Relaxed structures: LiAuC2

In LiAuC2, every C atom was replaced by Si or Ge. Each began in the structure of LiAuC2, and the atoms and the lattice relaxed within its symmetry.

LiAuC2 (P-6m2), relaxed in SOGGA (VASP):
{"group": "P-6m2", "cell": {"a": 3.728, "c": 5.176}, "sites": [["Au", "1d", "1/3", "2/3", 0.5], ["C", "2h", "1/3", "2/3", 0.1207], ["Li", "1a", 0, 0, 0]]}

LiAuC2 (P-6m2), relaxed in LDA (Quantum ESPRESSO):
{"group": "P-6m2", "cell": {"a": 3.637, "c": 5.157}, "sites": [["Au", "1d", "1/3", "2/3", 0.5], ["C", "2h", "1/3", "2/3", 0.1202], ["Li", "1a", 0, 0, 0]]}

LiAuC2 (P-6m2), relaxed in HSEsol (our DFT code):
{"group": "P-6m2", "cell": {"a": 3.77, "c": 5.182}, "sites": [["Au", "1d", "1/3", "2/3", 0.5], ["C", "2h", "1/3", "2/3", 0.119], ["Li", "1a", 0, 0, 0]]}

LiAuSi2 (P-6m2), unstable to distortion according to a learned potential, relaxed in PBEsol (VASP):
{"group": "P-6m2", "cell": {"a": 4.492, "c": 6.692}, "sites": [["Au", "1d", "1/3", "2/3", 0.5], ["Li", "1a", 0, 0, 0], ["Si", "2h", "1/3", "2/3", 0.1556]]}

LiAuSi2 (P-6m2), unstable to distortion according to a learned potential, relaxed in SOGGA (VASP):
{"group": "P-6m2", "cell": {"a": 4.433, "c": 6.687}, "sites": [["Au", "1d", "1/3", "2/3", 0.5], ["Li", "1a", 0, 0, 0], ["Si", "2h", "1/3", "2/3", 0.1559]]}

LiAuSi2 (P-6m2), unstable to distortion according to a learned potential, relaxed in LDA (Quantum ESPRESSO):
{"group": "P-6m2", "cell": {"a": 4.298, "c": 6.649}, "sites": [["Au", "1d", "1/3", "2/3", 0.5], ["Li", "1a", 0, 0, 0], ["Si", "2h", "1/3", "2/3", 0.1563]]}

LiAuSi2 (P-6m2), unstable to distortion according to a learned potential, relaxed in HSE06 (our DFT code):
{"group": "P-6m2", "cell": {"a": 4.672, "c": 6.715}, "sites": [["Au", "1d", "1/3", "2/3", 0.5], ["Li", "1a", 0, 0, 0], ["Si", "2h", "1/3", "2/3", 0.1529]]}

LiAuGe2 (P-6m2), unstable to distortion according to a learned potential, relaxed in PBEsol (VASP):
{"group": "P-6m2", "cell": {"a": 4.583, "c": 6.884}, "sites": [["Au", "1d", "1/3", "2/3", 0.5], ["Ge", "2h", "1/3", "2/3", 0.157], ["Li", "1a", 0, 0, 0]]}

LiAuGe2 (P-6m2), unstable to distortion according to a learned potential, relaxed in SOGGA (VASP):
{"group": "P-6m2", "cell": {"a": 4.55, "c": 6.871}, "sites": [["Au", "1d", "1/3", "2/3", 0.5], ["Ge", "2h", "1/3", "2/3", 0.1571], ["Li", "1a", 0, 0, 0]]}

LiAuGe2 (P-6m2), unstable to distortion according to a learned potential, relaxed in LDA (Quantum ESPRESSO):
{"group": "P-6m2", "cell": {"a": 4.387, "c": 6.832}, "sites": [["Au", "1d", "1/3", "2/3", 0.5], ["Ge", "2h", "1/3", "2/3", 0.1578], ["Li", "1a", 0, 0, 0]]}

LiAuGe2 (P-6m2), unstable to distortion according to a learned potential, relaxed in HSEsol (our DFT code):
{"group": "P-6m2", "cell": {"a": 4.697, "c": 6.865}, "sites": [["Au", "1d", "1/3", "2/3", 0.5], ["Ge", "2h", "1/3", "2/3", 0.1551], ["Li", "1a", 0, 0, 0]]}

LiAuGe2 (P-6m2), unstable to distortion according to a learned potential, relaxed in HSE06 (our DFT code):
{"group": "P-6m2", "cell": {"a": 4.771, "c": 6.923}, "sites": [["Au", "1d", "1/3", "2/3", 0.5], ["Ge", "2h", "1/3", "2/3", 0.1546], ["Li", "1a", 0, 0, 0]]}
